Relaxed structures: CsThS2F

Films of CsThS2F were cut with (010) or (100) faces. Each has the bulk's composition, and bare surfaces. Indices refer to the conventional cell of the ordered crystal (P21/m). The in-plane lattice was held at the bulk's, and all atoms relaxed.

CsThS2F (P21/m), relaxed in PBEsol (VASP):
{"group": "P2_1/m", "cell": {"a": 8.295, "b": 4.18, "c": 9.276, "beta": 107.31}, "sites": [["Cs", "2e", 0.2169, 0.75, 0.3071], ["F", "2e", 0.0451, 0.75, 0.7697], ["S", "2e", 0.3306, 0.25, 0.0326], ["S", "2e", 0.3331, 0.25, 0.6384], ["Th", "2e", 0.3192, 0.75, 0.8238]]}

CsThS2F (P21/m), relaxed in SOGGA (VASP):
{"group": "P2_1/m", "cell": {"a": 8.282, "b": 4.168, "c": 9.243, "beta": 107.3}, "sites": [["Cs", "2e", 0.218, 0.75, 0.307], ["F", "2e", 0.0454, 0.75, 0.77], ["S", "2e", 0.331, 0.25, 0.0328], ["S", "2e", 0.3343, 0.25, 0.6386], ["Th", "2e", 0.3194, 0.75, 0.8239]]}

The (010) surface of CsThS2F (P21/m), 10.4 Å film, relaxed in r2SCAN (VASP):
25
Lattice="9.44 -0.0145 0 -2.5216 7.9878 0 0 0 21.3595" pbc="T T F"
F -0.988 6.357 5.165
Cs 5.191 6.642 6.182
S -0.396 2.536 6.61
Th -0.032 5.09 6.617
S 5.069 3.224 6.753
F 6.968 0.38 8.42
Cs 2.481 1.745 8.524
Th 6.852 2.59 8.504
S 7.6 5.493 8.519
S 1.782 5.616 8.492
S 5.17 2.701 10.68
S -0.541 2.786 10.68
Th 0.053 5.477 10.68
Cs 4.632 6.383 10.68
F -0.243 7.634 10.68
Cs 2.481 1.745 12.836
S 7.6 5.493 12.84
F 6.968 0.38 12.939
Th 6.852 2.59 12.855
S 1.782 5.616 12.868
S 5.069 3.224 14.606
S -0.396 2.536 14.749
Th -0.032 5.09 14.742
Cs 5.191 6.642 15.177
F -0.988 6.357 16.194

The (010) surface of CsThS2F (P21/m), 10.4 Å film, relaxed in PBEsol (VASP):
25
Lattice="9.2763 -0.001 0 -2.4665 7.9193 0 0 0 21.3595" pbc="T T F"
F -0.968 6.295 5.188
Cs 5.111 6.58 6.253
Th -0.036 5.036 6.644
S -0.366 2.489 6.674
S 4.989 3.267 6.8
F 6.814 0.369 8.454
Cs 2.462 1.796 8.55
Th 6.752 2.571 8.538
S 7.463 5.442 8.545
S 1.768 5.54 8.504
S 5.067 2.747 10.68
S -0.519 2.766 10.68
Th 0.063 5.437 10.68
Cs 4.552 6.289 10.68
F -0.222 7.585 10.68
Cs 2.462 1.796 12.81
Th 6.752 2.571 12.822
S 7.463 5.442 12.814
F 6.814 0.369 12.905
S 1.768 5.54 12.856
S 4.989 3.267 14.56
S -0.366 2.489 14.686
Th -0.036 5.036 14.716
Cs 5.111 6.58 15.107
F -0.968 6.295 16.171

The (010) surface of CsThS2F (P21/m), 10.4 Å film, relaxed in SOGGA (VASP):
25
Lattice="9.2431 -0.0009 0 -2.4576 7.9086 0 0 0 21.3595" pbc="T T F"
F -0.988 6.293 5.212
Cs 5.093 6.573 6.267
S -0.358 2.48 6.695
Th -0.053 5.026 6.654
S 4.991 3.278 6.805
F 6.78 0.366 8.466
Cs 2.467 1.804 8.548
S 1.757 5.525 8.499
Th 6.735 2.565 8.55
S 7.432 5.427 8.564
S -0.511 2.759 10.68
S 5.047 2.759 10.68
Th 0.068 5.426 10.68
Cs 4.537 6.264 10.68
F -0.209 7.57 10.68
Cs 2.467 1.804 12.812
Th 6.735 2.565 12.809
S 7.432 5.427 12.796
F 6.78 0.366 12.894
S 1.757 5.525 12.861
S 4.991 3.278 14.555
S -0.358 2.48 14.665
Th -0.053 5.026 14.705
Cs 5.093 6.573 15.092
F -0.988 6.293 16.148

The (100) surface of CsThS2F (P21/m), 7.9 Å film, relaxed in r2SCAN (VASP):
10
Lattice="4.2209 0 0 0 9.44 0 0 0 18.2773" pbc="T T F"
S 3.166 1.622 6.54
S 3.166 7.521 6.535
Th 1.055 9.291 6.816
Cs 1.055 4.572 7.205
F 1.055 9.287 8.974
F 3.166 4.574 9.303
Cs 3.166 9.29 11.072
Th 3.166 4.571 11.461
S 1.055 2.8 11.737
S 1.055 6.34 11.742

The (100) surface of CsThS2F (P21/m), 7.9 Å film, relaxed in PBEsol (VASP):
10
Lattice="4.1797 0 0 0 9.2763 0 0 0 18.2773" pbc="T T F"
S 3.135 1.609 6.533
S 3.135 7.376 6.528
Th 1.045 9.13 6.821
Cs 1.045 4.493 7.212
F 1.045 9.126 8.97
F 3.135 4.495 9.308
Cs 3.135 9.128 11.066
Th 3.135 4.491 11.457
S 1.045 2.736 11.744
S 1.045 6.245 11.749

The (100) surface of CsThS2F (P21/m), 7.9 Å film, relaxed in SOGGA (VASP):
10
Lattice="4.1681 0 0 0 9.2432 0 0 0 18.2773" pbc="T T F"
S 3.126 1.605 6.531
S 3.126 7.348 6.526
Th 1.042 9.098 6.82
Cs 1.042 4.477 7.21
F 1.042 9.094 8.965
F 3.126 4.479 9.313
Cs 3.126 9.096 11.068
Th 3.126 4.475 11.458
S 1.042 2.725 11.746
S 1.042 6.224 11.751

The (100) surface of CsThS2F (P21/m), 7.9 Å film, relaxed in HSE06 (VASP):
10
Lattice="4.2041 0 0 0 9.4666 0 0 0 18.2773" pbc="T T F"
S 3.153 1.616 6.476
S 3.153 7.553 6.469
Th 1.051 9.317 6.792
Cs 1.051 4.585 7.155
F 1.051 9.312 8.945
F 3.153 4.589 9.332
Cs 3.153 9.316 11.122
Th 3.153 4.584 11.486
S 1.051 2.818 11.802
S 1.051 6.347 11.808
